Crystal record: Pt2CuLi (Fm-3m)

This crystal was modelled from Pt2CuZn (Fm-3m) by replacing Zn by Li.

The geometry is from r2SCAN (our DFT code, 500 eV cutoff) under symmetry constraints. Values from the hybrid HSE06 (our DFT code) follow a separate relaxation.

Computing times, on virtual CPUs of a shared Intel Xeon server
Method | k-points | One run
r2SCAN (our DFT code) | 10×10×10 | 28 s on 1 CPU
r2SCAN+D3(BJ)-ATM (our DFT code) | 10×10×10 | 17 s on 1 CPU
HSE06 (our DFT code) | 8×8×8 | 56 s on 2 CPUs
HSEsol (our DFT code) | 8×8×8 | 55 s on 2 CPUs
One run is the wall time to compute the 4-atom cell from scratch, at fixed geometry with those k-points, plus any analysis of its bands, orbitals and charges, which differs between methods.

The plasma energy is the unscreened one, from the bands' slopes on the Fermi surface, which was sampled on a fine grid of its own, and not on the k-mesh. It is not the plasmon's energy, which is shifted by transitions between bands. Among metals that have been measured, Drude fits to optical data mostly come within 10% of such values for simple and noble metals. They are up to about 40% lower for transition metals and their compounds, and lower still for strongly correlated ones. Spin-orbit coupling can matter with Pt: in tests on metals with 5d elements, it lowered the plasma energy by 5% typically and 17% at most. The product ρλ of resistivity and mean free path follows from the Fermi surface alone, which was sampled on a fine grid of its own, and not on the k-mesh. It assumes one mean free path λ for all electrons, and gives neither ρ nor λ by itself. The smaller it is, the less resistivity a thin film's or wire's surfaces add. As a guide to real films it is rough: among metals that have been measured, fits to resistivity against thickness match it for some, and are larger for most, at times tenfold. Spin-orbit coupling can matter with Pt: in tests on W and Pt, it raised ρλ by 10 to 25%. HSE06 tends to make a metal's bands too wide and its moments too large, so a GGA is often nearer to measurement.

Property | r2SCAN | HSE06
Formation energy (eV/atom) | −0.321 | −0.343
Volume per atom (Å³) | 13.05 | 13.14
Drude plasma energy (mean over directions), in eV | 6.03 | n/a
Resistivity times mean free path, ρλ (mean over directions), in 10⁻¹⁶ Ω m² | 8.42 | n/a

It has no band gap in r2SCAN, and the states at the Fermi level are mainly Pt d and Cu d. It has none in HSE06 or HSEsol either.

At 0 K, PBEsol in our DFT code finds an imaginary vibration in a supercell of 256 atoms, which may only come from too few k-points, though BEEF-vdW in the program VASP finds no imaginary vibration at the zone centre.

The crystal is cubic (Fm-3m). Its primitive cell in extended XYZ format, in Å:
4
Lattice="0 2.9664 2.9664 2.9664 0 2.9664 2.9664 2.9664 0" pbc="T T T"
Cu 0 0 0
Li 2.966 2.966 2.966
Pt 1.483 1.483 1.483
Pt 4.45 4.45 4.45